Relaxed structures: Mg2NiCu

In Mg2NiCu, every Cu atom was replaced by Li, Ag or Cd. Each began in the structure of Mg2NiCu, and the atoms and the lattice relaxed within its symmetry.

Mg2NiCu (Fm-3m), relaxed in PBEsol (our DFT code):
{"group": "Fm-3m", "cell": {"a": 6.12}, "sites": [["Cu", "4b", 0, 0, 0.5], ["Mg", "8c", 0.25, 0.25, 0.25], ["Ni", "4a", 0, 0, 0]]}

Mg2NiCu (Fm-3m), relaxed in LDA (Quantum ESPRESSO):
{"group": "Fm-3m", "cell": {"a": 6.022}, "sites": [["Cu", "4b", 0, 0, 0.5], ["Mg", "8c", 0.25, 0.25, 0.25], ["Ni", "4a", 0, 0, 0]]}

Mg2NiCu (Fm-3m), relaxed in r2SCAN-L (VASP):
{"group": "Fm-3m", "cell": {"a": 6.137}, "sites": [["Cu", "4b", 0, 0, 0.5], ["Mg", "8c", 0.25, 0.25, 0.25], ["Ni", "4a", 0, 0, 0]]}

Mg2NiCu (Fm-3m), relaxed in SCAN (GPAW):
{"group": "Fm-3m", "cell": {"a": 6.103}, "sites": [["Cu", "4b", 0, 0, 0.5], ["Mg", "8c", 0.25, 0.25, 0.25], ["Ni", "4a", 0, 0, 0]]}

Mg2NiCu (Fm-3m), relaxed in HSE06 (our DFT code):
{"group": "Fm-3m", "cell": {"a": 6.177}, "sites": [["Cu", "4b", 0, 0, 0.5], ["Mg", "8c", 0.25, 0.25, 0.25], ["Ni", "4a", 0, 0, 0]]}

Mg2NiCu (Fm-3m), relaxed in HSE12s (our DFT code):
{"group": "Fm-3m", "cell": {"a": 6.181}, "sites": [["Cu", "4b", 0, 0, 0.5], ["Mg", "8c", 0.25, 0.25, 0.25], ["Ni", "4a", 0, 0, 0]]}

Mg2NiLi (Fm-3m), relaxed in r2SCAN (our DFT code):
{"group": "Fm-3m", "cell": {"a": 6.312}, "sites": [["Li", "4b", 0, 0, 0.5], ["Mg", "8c", 0.25, 0.25, 0.25], ["Ni", "4a", 0, 0, 0]]}

Mg2NiLi (Fm-3m), relaxed in PBEsol (our DFT code):
{"group": "Fm-3m", "cell": {"a": 6.289}, "sites": [["Li", "4b", 0, 0, 0.5], ["Mg", "8c", 0.25, 0.25, 0.25], ["Ni", "4a", 0, 0, 0]]}

Mg2NiLi (Fm-3m), relaxed in LDA (Quantum ESPRESSO):
{"group": "Fm-3m", "cell": {"a": 6.186}, "sites": [["Li", "4b", 0, 0, 0.5], ["Mg", "8c", 0.25, 0.25, 0.25], ["Ni", "4a", 0, 0, 0]]}

Mg2NiLi (Fm-3m), relaxed in r2SCAN-L (VASP):
{"group": "Fm-3m", "cell": {"a": 6.284}, "sites": [["Li", "4b", 0, 0, 0.5], ["Mg", "8c", 0.25, 0.25, 0.25], ["Ni", "4a", 0, 0, 0]]}

Mg2NiLi (Fm-3m), relaxed in SCAN (GPAW):
{"group": "Fm-3m", "cell": {"a": 6.293}, "sites": [["Li", "4b", 0, 0, 0.5], ["Mg", "8c", 0.25, 0.25, 0.25], ["Ni", "4a", 0, 0, 0]]}

Mg2NiLi (Fm-3m), relaxed in HSE06 (our DFT code):
{"group": "Fm-3m", "cell": {"a": 6.324}, "sites": [["Li", "4b", 0, 0, 0.5], ["Mg", "8c", 0.25, 0.25, 0.25], ["Ni", "4a", 0, 0, 0]]}

Mg2NiLi (Fm-3m), relaxed in HSE12s (our DFT code):
{"group": "Fm-3m", "cell": {"a": 6.323}, "sites": [["Li", "4b", 0, 0, 0.5], ["Mg", "8c", 0.25, 0.25, 0.25], ["Ni", "4a", 0, 0, 0]]}

Mg2NiAg (Fm-3m), relaxed in PBEsol (our DFT code):
{"group": "Fm-3m", "cell": {"a": 6.308}, "sites": [["Ag", "4b", 0, 0, 0.5], ["Mg", "8c", 0.25, 0.25, 0.25], ["Ni", "4a", 0, 0, 0]]}

Mg2NiAg (Fm-3m), relaxed in LDA (Quantum ESPRESSO):
{"group": "Fm-3m", "cell": {"a": 6.214}, "sites": [["Ag", "4b", 0, 0, 0.5], ["Mg", "8c", 0.25, 0.25, 0.25], ["Ni", "4a", 0, 0, 0]]}

Mg2NiAg (Fm-3m), relaxed in r2SCAN-L (VASP):
{"group": "Fm-3m", "cell": {"a": 6.341}, "sites": [["Ag", "4b", 0, 0, 0.5], ["Mg", "8c", 0.25, 0.25, 0.25], ["Ni", "4a", 0, 0, 0]]}

Mg2NiAg (Fm-3m), relaxed in SCAN (GPAW):
{"group": "Fm-3m", "cell": {"a": 6.291}, "sites": [["Ag", "4b", 0, 0, 0.5], ["Mg", "8c", 0.25, 0.25, 0.25], ["Ni", "4a", 0, 0, 0]]}

Mg2NiAg (Fm-3m), relaxed in HSE06 (our DFT code):
{"group": "Fm-3m", "cell": {"a": 6.363}, "sites": [["Ag", "4b", 0, 0, 0.5], ["Mg", "8c", 0.25, 0.25, 0.25], ["Ni", "4a", 0, 0, 0]]}

Mg2NiAg (Fm-3m), relaxed in HSE12s (our DFT code):
{"group": "Fm-3m", "cell": {"a": 6.365}, "sites": [["Ag", "4b", 0, 0, 0.5], ["Mg", "8c", 0.25, 0.25, 0.25], ["Ni", "4a", 0, 0, 0]]}

Mg2NiCd (Fm-3m), relaxed in PBEsol (our DFT code):
{"group": "Fm-3m", "cell": {"a": 6.441}, "sites": [["Cd", "4b", 0, 0, 0.5], ["Mg", "8c", 0.25, 0.25, 0.25], ["Ni", "4a", 0, 0, 0]]}

Mg2NiCd (Fm-3m), relaxed in LDA (Quantum ESPRESSO):
{"group": "Fm-3m", "cell": {"a": 6.339}, "sites": [["Cd", "4b", 0, 0, 0.5], ["Mg", "8c", 0.25, 0.25, 0.25], ["Ni", "4a", 0, 0, 0]]}

Mg2NiCd (Fm-3m), relaxed in r2SCAN-L (VASP):
{"group": "Fm-3m", "cell": {"a": 6.469}, "sites": [["Cd", "4b", 0, 0, 0.5], ["Mg", "8c", 0.25, 0.25, 0.25], ["Ni", "4a", 0, 0, 0]]}

Mg2NiCd (Fm-3m), relaxed in SCAN (GPAW):
{"group": "Fm-3m", "cell": {"a": 6.423}, "sites": [["Cd", "4b", 0, 0, 0.5], ["Mg", "8c", 0.25, 0.25, 0.25], ["Ni", "4a", 0, 0, 0]]}

Mg2NiCd (Fm-3m), relaxed in HSE06 (our DFT code):
{"group": "Fm-3m", "cell": {"a": 6.496}, "sites": [["Cd", "4b", 0, 0, 0.5], ["Mg", "8c", 0.25, 0.25, 0.25], ["Ni", "4a", 0, 0, 0]]}

Mg2NiCd (Fm-3m), relaxed in HSE12s (our DFT code):
{"group": "Fm-3m", "cell": {"a": 6.501}, "sites": [["Cd", "4b", 0, 0, 0.5], ["Mg", "8c", 0.25, 0.25, 0.25], ["Ni", "4a", 0, 0, 0]]}

Mg2NiCd (Fm-3m), held on the lattice of Mg2NiCu, spin-polarized, relaxed in r2SCAN (our DFT code):
{"group": "Fm-3m", "cell": {"a": 6.135}, "sites": [["Cd", "4b", 0, 0, 0.5], ["Mg", "8c", 0.25, 0.25, 0.25], ["Ni", "4a", 0, 0, 0]]}

Mg2NiCd (Fm-3m), held on the lattice of Mg2NiCu, spin-polarized, relaxed in PBEsol (our DFT code):
{"group": "Fm-3m", "cell": {"a": 6.12}, "sites": [["Cd", "4b", 0, 0, 0.5], ["Mg", "8c", 0.25, 0.25, 0.25], ["Ni", "4a", 0, 0, 0]]}

Mg2NiCd (Fm-3m), held on the lattice of Mg2NiCu, spin-polarized, relaxed in LDA (Quantum ESPRESSO):
{"group": "Fm-3m", "cell": {"a": 6.022}, "sites": [["Cd", "4b", 0, 0, 0.5], ["Mg", "8c", 0.25, 0.25, 0.25], ["Ni", "4a", 0, 0, 0]]}

Mg2NiCd (Fm-3m), held on the lattice of Mg2NiCu, spin-polarized, relaxed in SCAN (GPAW):
{"group": "Fm-3m", "cell": {"a": 6.103}, "sites": [["Cd", "4b", 0, 0, 0.5], ["Mg", "8c", 0.25, 0.25, 0.25], ["Ni", "4a", 0, 0, 0]]}
